Relaxed structures: InGaSb2

One point defect at a time was put into InGaSb2: Sb interstitial; Li interstitial. The perfect cell has 28 atoms. Its lattice was held, and the atoms relaxed.

A neutral Sb interstitial in InGaSb2 (R3m), 28-atom cell, relaxed in r2SCAN (VASP):
29
Lattice="-2.2439 6.4777 -7.3546 -6.7318 1.2955 7.3546 4.4879 5.1821 7.3546" pbc="T T T"
Sb -2.248 6.547 -4.499
Sb -4.381 5.151 -1.074
Sb 0.02 5.108 -1.008
Sb -2.174 9.021 -0.955
In -8.91 7.714 0.03
In -2.205 3.838 0.104
In -4.41 7.706 0.072
In 0.036 7.682 0.087
Sb -5.287 4.371 2.493
Sb -1.998 3.857 2.944
Sb -0.175 7.669 2.922
Sb -4.481 7.838 2.9
Ga 0.076 10.278 3.643
Ga -6.746 6.6 3.711
Ga -4.411 10.407 3.686
Ga -4.148 2.428 3.803
Ga 0.168 2.582 3.758
Ga 2.01 6.318 3.825
Ga -2.361 6.42 3.768
Sb -4.496 10.325 6.315
Sb -4.403 2.532 6.413
Sb -2.204 6.393 6.415
Sb 2.279 6.425 6.432
In -2.185 9.043 7.232
In -4.474 5.138 7.405
In 0.057 5.122 7.453
Sb -3.622 9.567 9.859
Sb -4.407 5.147 10.228
Sb 0.103 5.118 10.263

A neutral Sb interstitial in InGaSb2 (R3m), 28-atom cell, relaxed in PBEsol (VASP):
29
Lattice="-2.2333 6.4471 -7.3173 -6.7 1.2894 7.3173 4.4667 5.1577 7.3173" pbc="T T T"
Sb -2.236 6.51 -4.468
Sb -4.367 5.112 -1.061
Sb 0.012 5.079 -0.986
Sb -2.161 8.965 -0.939
In -8.86 7.662 0.04
In -2.202 3.81 0.118
In 0.044 7.641 0.104
In -4.394 7.657 0.074
Sb -5.238 4.422 2.446
Sb -1.999 3.834 2.938
Sb -0.171 7.625 2.921
Sb -4.467 7.815 2.885
Ga 0.08 10.223 3.622
Ga 0.172 2.57 3.748
Ga -2.371 6.383 3.737
Ga -6.707 6.564 3.707
Ga -4.379 10.373 3.661
Ga -4.173 2.439 3.772
Ga 2.039 6.307 3.792
Sb -4.47 10.262 6.285
Sb -4.384 2.514 6.379
Sb -2.192 6.333 6.373
Sb 2.285 6.39 6.396
In -2.177 8.964 7.2
In -4.459 5.105 7.375
In 0.07 5.09 7.411
Sb -3.649 9.581 9.755
Sb -4.382 5.129 10.179
Sb 0.112 5.106 10.208

A neutral Li interstitial in InGaSb2 (R3m), 28-atom cell, relaxed in r2SCAN (VASP):
{"group": "R3", "cell": {"a": 11.874, "c": 22.064}, "sites": [["Ga", "3a", 0, 0, 0.3606], ["Ga", "9b", 0.0466, 0.8079, 0.0289], ["Ga", "9b", 0.1375, 0.4211, 0.3592], ["In", "3a", 0, 0, 0.8684], ["In", "9b", 0.0482, 0.8107, 0.5287], ["In", "9b", 0.1442, 0.4278, 0.8615], ["Li", "3a", 0, 0, 0.736], ["Sb", "3a", 0, 0, 0.481], ["Sb", "3a", 0, 0, 0.9948], ["Sb", "9b", 0.0485, 0.8102, 0.6571], ["Sb", "9b", 0.0496, 0.8099, 0.149], ["Sb", "9b", 0.1444, 0.4303, 0.4814], ["Sb", "9b", 0.1471, 0.4286, 0.9898]]}

A neutral Li interstitial in InGaSb2 (R3m), 28-atom cell, relaxed in PBEsol (VASP):
{"group": "R3", "cell": {"a": 11.818, "c": 21.952}, "sites": [["Ga", "3a", 0, 0, 0.3604], ["Ga", "9b", 0.0465, 0.8076, 0.029], ["Ga", "9b", 0.1374, 0.4209, 0.3591], ["In", "3a", 0, 0, 0.8687], ["In", "9b", 0.0484, 0.8109, 0.5288], ["In", "9b", 0.1441, 0.4275, 0.8614], ["Li", "3a", 0, 0, 0.7362], ["Sb", "3a", 0, 0, 0.481], ["Sb", "3a", 0, 0, 0.9953], ["Sb", "9b", 0.0485, 0.8104, 0.6572], ["Sb", "9b", 0.0498, 0.8099, 0.1491], ["Sb", "9b", 0.1447, 0.4306, 0.4813], ["Sb", "9b", 0.1474, 0.4286, 0.9896]]}
